Co3GaGe2 (P6/mmm)

The starting structure is a calculated one, made by putting other elements into a structure from the Materials Project or the Crystallography Open Database and relaxing it with the learned potential PET-OMat.

How was it computed?
Structure relaxed by PBEsol in our DFT code. Also run on that structure: the hybrid HSE06 (our DFT code) and r2SCAN (GPAW). Relaxed separately: the machine-learned potential MACE-MPA-0.

Computing times, on virtual CPUs of a shared AMD EPYC server
Method | k-points | One run
PBEsol (our DFT code) | 9×9×10 | 42 s on 1 CPU
r2SCAN (GPAW) | 9×9×10 | not given
MS-B86bl (VASP) | 9×9×10 | not given
HSE06 (our DFT code) | 7×7×8 | 2.5 min on 8 CPUs
HSE03 (our DFT code) | 7×7×8 | 2.2 min on 8 CPUs
MACE-MPA-0 | n/a | under 1 s on 1 CPU
PBEsol+DMFT (w2dynamics) | 12×10×10 | not given
One run is the wall time to compute the 6-atom cell from scratch, at fixed geometry with those k-points, plus any analysis of its bands, orbitals and charges, which differs between methods. DMFT's k-points and times are for primitive cells, which can have fewer atoms, and one run covers its bands and all the iterations of its loop.

HSE06 tends to make a metal's bands too wide and its moments too large, so a GGA is often nearer to measurement. The density of states is a broadened average over interpolated bands, and can be 20% or more from the value at the Fermi level itself. The spins were started parallel, and another order may lie lower. A review of the runs doubts the spin moment per atom from PBEsol (GPAW), as the smearing may have much effect on the result. A review of the runs doubts the spin moment per atom from PBEsol (GPAW), as the run may have ended in a false, metastable or unconverged electronic or spin state.

Where are the atoms?
The crystal is hexagonal (P6/mmm). Its primitive cell in extended XYZ format, in Å:
6
Lattice="4.9579 0 0 -2.479 4.2937 0 0 0 3.7845" pbc="T T T"
Co 2.479 0 0
Co 1.239 2.147 0
Co -1.239 2.147 0
Ga 0 0 0
Ge 0 2.862 1.892
Ge 2.479 1.431 1.892

What does the calculation predict?
Property | Method and value
Formation energy (eV/atom) | PBEsol gives −0.308, MACE-MPA-0 gives −0.272
Spin moment per atom (μB) | PBEsol gives 0.11, HSE06 gives 0.21, r2SCAN gives 0.17
Volume per atom (Å³) | PBEsol gives 13.43, MACE-MPA-0 gives 13.93
Bulk modulus (GPa) | PBEsol gives 174, MACE-MPA-0 gives 157
Density of states at E_F (states/eV per atom) | PBEsol gives 0.83, HSE06 gives 0.21, r2SCAN gives 0.66
Shear modulus (GPa) | PBEsol gives 93, MACE-MPA-0 gives 85
Debye temperature from elasticity (K) | PBEsol gives 473, MACE-MPA-0 gives 454

It has no band gap in PBEsol, and the states at the Fermi level are mainly Co d. It has none in HSE06 or HSE03 either. Dynamical mean-field theory (PBEsol+DMFT in w2dynamics; U = 7.3 eV and J = 0.88 eV on Co d) describes the paramagnet at 600 K. Such results depend on U and J. The paramagnet is a Fermi liquid. It has a mass enhancement of 1.5 and no large unscreened d moment.

What is known of its stability?
At 0 K, PBEsol finds no imaginary vibration at the zone centre.